Relaxed structures: Cd3ZnTe4

In Cd3ZnTe4, a fraction x of the Te atoms was replaced by S. Every composition used one cell of 8 atoms with 4 of these sites, and the atoms and the lattice relaxed.

Cd3ZnTe4 (P-43m), relaxed in PBEsol+U (Quantum ESPRESSO):
{"group": "P-43m", "cell": {"a": 6.397}, "sites": [["Cd", "3c", 0, 0.5, 0.5], ["Te", "4e", 0.2401, 0.2401, 0.7599], ["Zn", "1a", 0, 0, 0]]}

Cd3ZnTe2S2 (Cmm2), relaxed in PBEsol+U (Quantum ESPRESSO):
{"group": "Cmm2", "cell": {"a": 8.53, "b": 8.641, "c": 6.027}, "sites": [["Cd", "2b", 0, 0.5, 0.9762], ["Cd", "4c", 0.25, 0.25, 0.5322], ["S", "4d", 0.2384, 0, 0.7595], ["Te", "4e", 0, 0.2381, 0.2375], ["Zn", "2a", 0, 0, 0.9654]]}

Cd3ZnTe2S2 (Cmm2), relaxed in LDA (SIESTA):
{"group": "Cmm2", "cell": {"a": 8.368, "b": 8.533, "c": 5.912}, "sites": [["Cd", "2b", 0, 0.5, 0.9781], ["Cd", "4c", 0.25, 0.25, 0.5349], ["S", "4d", 0.2386, 0, 0.7597], ["Te", "4e", 0, 0.2365, 0.2363], ["Zn", "2a", 0, 0, 0.9603]]}

Cd3ZnS4 (P-43m), relaxed in PBEsol+U (Quantum ESPRESSO):
{"group": "P-43m", "cell": {"a": 5.718}, "sites": [["Cd", "3c", 0, 0.5, 0.5], ["S", "4e", 0.2376, 0.2376, 0.7624], ["Zn", "1a", 0, 0, 0]]}

Cd3ZnS4 (P-43m), relaxed in r2SCAN (GPAW):
{"group": "P-43m", "cell": {"a": 5.746}, "sites": [["Cd", "3c", 0, 0.5, 0.5], ["S", "4e", 0.2362, 0.2362, 0.7638], ["Zn", "1a", 0, 0, 0]]}

Cd3ZnS4 (P-43m), relaxed in LDA (SIESTA):
{"group": "P-43m", "cell": {"a": 5.628}, "sites": [["Cd", "3c", 0, 0.5, 0.5], ["S", "4e", 0.2368, 0.2368, 0.7632], ["Zn", "1a", 0, 0, 0]]}
